Relaxed structures: ZrTiS3Se

A uniaxial stress strained ZrTiS3Se along [11-20]. Positive strain is tensile. The atoms and the rest of the lattice relaxed, so that the only stress is the imposed one.

ZrTiS3Se (P3m1), -1% uniaxial strain along [11-20], relaxed in r2SCAN+D3(BJ) (VASP):
{"group": "Cm", "cell": {"a": 6.207, "b": 3.541, "c": 11.68, "beta": 90.18}, "sites": [["S", "2a", 0.1662, 0.5, 0.3877], ["S", "2a", 0.1673, 0.5, 0.8657], ["S", "2a", 0.3333, 0, 0.6173], ["Se", "2a", 0.3334, 0, 0.1356], ["Ti", "2a", 0.4997, 0.5, 0.5025], ["Zr", "2a", 0.0001, 0, 0.9912]]}

ZrTiS3Se (P3m1), -1% uniaxial strain along [11-20], relaxed in rev-vdW-DF2 (VASP):
{"group": "Cm", "cell": {"a": 6.172, "b": 3.521, "c": 11.636, "beta": 90.19}, "sites": [["S", "2a", 0.1671, 0.5, 0.8631], ["S", "2a", 0.1672, 0.5, 0.3852], ["S", "2a", 0.3342, 0, 0.6195], ["Se", "2a", 0.3331, 0, 0.1389], ["Ti", "2a", 0.4986, 0.5, 0.5024], ["Zr", "2a", 0.4998, 0.5, 0.9909]]}

ZrTiS3Se (P3m1), +1% uniaxial strain along [11-20], relaxed in r2SCAN+D3(BJ) (VASP):
{"group": "Cm", "cell": {"a": 6.182, "b": 3.612, "c": 11.638, "beta": 90.18}, "sites": [["S", "2a", 0.1668, 0.5, 0.6166], ["S", "2a", 0.3331, 0, 0.3883], ["S", "2a", 0.3337, 0, 0.8664], ["Se", "2a", 0.1665, 0.5, 0.1351], ["Ti", "2a", 0.0001, 0, 0.5025], ["Zr", "2a", 0.4998, 0.5, 0.9912]]}

ZrTiS3Se (P3m1), +1% uniaxial strain along [11-20], relaxed in rev-vdW-DF2 (VASP):
{"group": "Cm", "cell": {"a": 6.148, "b": 3.592, "c": 11.591, "beta": 90.18}, "sites": [["S", "2a", 0.1668, 0.5, 0.6188], ["S", "2a", 0.3332, 0, 0.3858], ["S", "2a", 0.3338, 0, 0.8639], ["Se", "2a", 0.1665, 0.5, 0.1383], ["Ti", "2a", 0.4999, 0.5, 0.5023], ["Zr", "2a", 0.4998, 0.5, 0.9909]]}

ZrTiS3Se (P3m1), +2% uniaxial strain along [11-20], relaxed in r2SCAN+D3(BJ) (VASP):
{"group": "Cm", "cell": {"a": 6.169, "b": 3.648, "c": 11.615, "beta": 90.38}, "sites": [["S", "2a", 0.1671, 0.5, 0.6162], ["S", "2a", 0.3327, 0, 0.3886], ["S", "2a", 0.334, 0, 0.8667], ["Se", "2a", 0.1665, 0.5, 0.1348], ["Ti", "2a", 0.0003, 0, 0.5025], ["Zr", "2a", 0.4994, 0.5, 0.9912]]}

ZrTiS3Se (P3m1), +2% uniaxial strain along [11-20], relaxed in rev-vdW-DF2 (VASP):
{"group": "Cm", "cell": {"a": 6.136, "b": 3.628, "c": 11.566, "beta": 90.37}, "sites": [["S", "2a", 0.1668, 0.5, 0.6184], ["S", "2a", 0.3327, 0, 0.386], ["S", "2a", 0.3343, 0, 0.8642], ["Se", "2a", 0.1665, 0.5, 0.1381], ["Ti", "2a", 0.0002, 0, 0.5023], ["Zr", "2a", 0.4995, 0.5, 0.9909]]}

ZrTiS3Se (P3m1), +2% uniaxial strain along [11-20], other dimensions held, relaxed in r2SCAN+D3(BJ) (VASP):
{"group": "Cm", "cell": {"a": 6.195, "b": 3.648, "c": 11.658, "beta": 90.0}, "sites": [["S", "2a", 0.1657, 0.5, 0.6156], ["S", "2a", 0.3336, 0, 0.3892], ["S", "2a", 0.3355, 0, 0.8674], ["Se", "2a", 0.1656, 0.5, 0.1341], ["Ti", "2a", 0.4998, 0.5, 0.5024], ["Zr", "2a", 0.4999, 0.5, 0.9912]]}

ZrTiS3Se (P3m1), +2% uniaxial strain along [11-20], other dimensions held, relaxed in rev-vdW-DF2 (VASP):
{"group": "Cm", "cell": {"a": 6.16, "b": 3.628, "c": 11.619, "beta": 90.0}, "sites": [["S", "2a", 0.1655, 0.5, 0.6177], ["S", "2a", 0.3337, 0, 0.3867], ["S", "2a", 0.3356, 0, 0.8651], ["Se", "2a", 0.1654, 0.5, 0.1373], ["Ti", "2a", 0.5, 0.5, 0.5023], ["Zr", "2a", 0.4999, 0.5, 0.991]]}
